Relaxed structures: V2Cr3

One point defect at a time was put into V2Cr3: Cr-on-V antisite; Cr vacancy (14-fold site); V-on-Cr antisite (14-fold site). The perfect cell has 25 atoms. Its lattice was held, and the atoms relaxed.

A neutral Cr-on-V antisite in V2Cr3 (I4/mmm), 25-atom cell, relaxed in r2SCAN:
{"group": "I4", "cell": {"a": 6.436, "c": 14.459}, "sites": [["Cr", "2a", 0, 0, 0.0039], ["Cr", "2a", 0, 0, 0.2008], ["Cr", "2a", 0, 0, 0.5966], ["Cr", "2a", 0, 0, 0.8001], ["Cr", "8c", 0.0987, 0.2978, 0.299], ["Cr", "8c", 0.0989, 0.2982, 0.0974], ["Cr", "8c", 0.1005, 0.3001, 0.5034], ["V", "2a", 0, 0, 0.3992], ["V", "8c", 0.0998, 0.3002, 0.7005], ["V", "8c", 0.1006, 0.2998, 0.8996]]}

A neutral Cr-on-V antisite in V2Cr3 (I4/mmm), 25-atom cell, relaxed in PBEsol:
{"group": "I4", "cell": {"a": 6.398, "c": 14.36}, "sites": [["Cr", "2a", 0, 0, 0.0035], ["Cr", "2a", 0, 0, 0.2006], ["Cr", "2a", 0, 0, 0.5971], ["Cr", "2a", 0, 0, 0.8001], ["Cr", "8c", 0.0989, 0.2982, 0.2991], ["Cr", "8c", 0.099, 0.2985, 0.0978], ["Cr", "8c", 0.1004, 0.3, 0.5029], ["V", "2a", 0, 0, 0.3993], ["V", "8c", 0.1001, 0.3002, 0.7003], ["V", "8c", 0.1005, 0.2999, 0.8998]]}

A neutral Cr vacancy (14-fold site) in V2Cr3 (I4/mmm), 25-atom cell, relaxed in r2SCAN:
{"group": "I4", "cell": {"a": 6.436, "c": 14.459}, "sites": [["Cr", "2a", 0, 0, 0.5968], ["Cr", "2a", 0, 0, 0.7973], ["Cr", "8c", 0.0965, 0.2991, 0.504], ["Cr", "8c", 0.0981, 0.297, 0.0944], ["Cr", "8c", 0.1016, 0.3006, 0.3002], ["V", "2a", 0, 0, 0.2007], ["V", "2a", 0, 0, 0.3981], ["V", "8c", 0.0957, 0.2928, 0.9016], ["V", "8c", 0.1023, 0.3013, 0.7009]]}

A neutral Cr vacancy (14-fold site) in V2Cr3 (I4/mmm), 25-atom cell, relaxed in PBEsol:
{"group": "I4", "cell": {"a": 6.398, "c": 14.36}, "sites": [["Cr", "2a", 0, 0, 0.5971], ["Cr", "2a", 0, 0, 0.7973], ["Cr", "8c", 0.0964, 0.2993, 0.5035], ["Cr", "8c", 0.098, 0.2967, 0.0949], ["Cr", "8c", 0.1011, 0.3006, 0.3002], ["V", "2a", 0, 0, 0.2004], ["V", "2a", 0, 0, 0.3985], ["V", "8c", 0.0958, 0.2927, 0.9018], ["V", "8c", 0.1015, 0.3013, 0.7006]]}

A neutral V-on-Cr antisite (14-fold site) in V2Cr3 (I4/mmm), 25-atom cell, relaxed in r2SCAN:
{"group": "I4", "cell": {"a": 6.436, "c": 14.459}, "sites": [["Cr", "2a", 0, 0, 0.5964], ["Cr", "2a", 0, 0, 0.7998], ["Cr", "8c", 0.0996, 0.3001, 0.3], ["Cr", "8c", 0.1002, 0.2998, 0.5034], ["Cr", "8c", 0.1015, 0.3022, 0.0974], ["V", "2a", 0, 0, 0.0043], ["V", "2a", 0, 0, 0.2007], ["V", "2a", 0, 0, 0.3994], ["V", "8c", 0.0992, 0.3001, 0.7003], ["V", "8c", 0.1014, 0.3021, 0.8987]]}

A neutral V-on-Cr antisite (14-fold site) in V2Cr3 (I4/mmm), 25-atom cell, relaxed in PBEsol:
{"group": "I4", "cell": {"a": 6.398, "c": 14.36}, "sites": [["Cr", "2a", 0, 0, 0.597], ["Cr", "2a", 0, 0, 0.7997], ["Cr", "8c", 0.0996, 0.3001, 0.3001], ["Cr", "8c", 0.1, 0.2997, 0.5029], ["Cr", "8c", 0.1013, 0.3018, 0.0978], ["V", "2a", 0, 0, 0.0036], ["V", "2a", 0, 0, 0.2007], ["V", "2a", 0, 0, 0.3996], ["V", "8c", 0.0993, 0.3001, 0.7002], ["V", "8c", 0.1012, 0.3017, 0.899]]}
